Relaxed structures: Al4PAs3

In Al4PAs3, every P atom was replaced by N or Sb. Each began in the structure of Al4PAs3, and the atoms and the lattice relaxed within its symmetry.

Al4PAs3 (Pmm2), relaxed in revPBE (GPAW):
{"group": "Pmm2", "cell": {"a": 4.036, "b": 8.074, "c": 5.707}, "sites": [["Al", "1c", 0.5, 0, 0.5128], ["Al", "1d", 0.5, 0.5, 0.496], ["Al", "2g", 0, 0.243, 0.9955], ["As", "1b", 0, 0.5, 0.7505], ["As", "2h", 0.5, 0.246, 0.25], ["P", "1a", 0, 0, 0.7497]]}

Al4PAs3 (Pmm2), relaxed in PBE+D3(BJ) (CP2K):
{"group": "Pmm2", "cell": {"a": 3.971, "b": 7.944, "c": 5.615}, "sites": [["Al", "1c", 0.5, 0, 0.5129], ["Al", "1d", 0.5, 0.5, 0.4957], ["Al", "2g", 0, 0.243, 0.9955], ["As", "1b", 0, 0.5, 0.7506], ["As", "2h", 0.5, 0.2458, 0.2501], ["P", "1a", 0, 0, 0.7495]]}

Al4NAs3 (Pmm2), relaxed in PBEsol (VASP):
{"group": "Pmm2", "cell": {"a": 3.769, "b": 7.699, "c": 5.23}, "sites": [["Al", "1c", 0.5, 0, 0.5814], ["Al", "1d", 0.5, 0.5, 0.4692], ["Al", "2g", 0, 0.2058, 0.9652], ["As", "1b", 0, 0.5, 0.7577], ["As", "2h", 0.5, 0.2254, 0.2527], ["N", "1a", 0, 0, 0.7559]]}

Al4SbAs3 (Pmm2), relaxed in PBEsol (VASP):
{"group": "Pmm2", "cell": {"a": 4.102, "b": 8.213, "c": 5.796}, "sites": [["Al", "1c", 0.5, 0, 0.4708], ["Al", "1d", 0.5, 0.5, 0.5088], ["Al", "2g", 0, 0.2645, 0.0096], ["As", "1b", 0, 0.5, 0.7492], ["As", "2h", 0.5, 0.259, 0.2504], ["Sb", "1a", 0, 0, 0.7513]]}

Al4SbAs3 (Pmm2), relaxed in revPBE (GPAW):
{"group": "Pmm2", "cell": {"a": 4.164, "b": 8.335, "c": 5.884}, "sites": [["Al", "1c", 0.5, 0, 0.4729], ["Al", "1d", 0.5, 0.5, 0.508], ["Al", "2g", 0, 0.2638, 0.009], ["As", "1b", 0, 0.5, 0.7497], ["As", "2h", 0.5, 0.2584, 0.2503], ["Sb", "1a", 0, 0, 0.7509]]}

Al4SbAs3 (Pmm2), relaxed in PBE+D3(BJ) (CP2K):
{"group": "Pmm2", "cell": {"a": 4.096, "b": 8.201, "c": 5.786}, "sites": [["Al", "1c", 0.5, 0, 0.4709], ["Al", "1d", 0.5, 0.5, 0.5089], ["Al", "2g", 0, 0.2646, 0.0095], ["As", "1b", 0, 0.5, 0.7492], ["As", "2h", 0.5, 0.259, 0.2504], ["Sb", "1a", 0, 0, 0.7512]]}
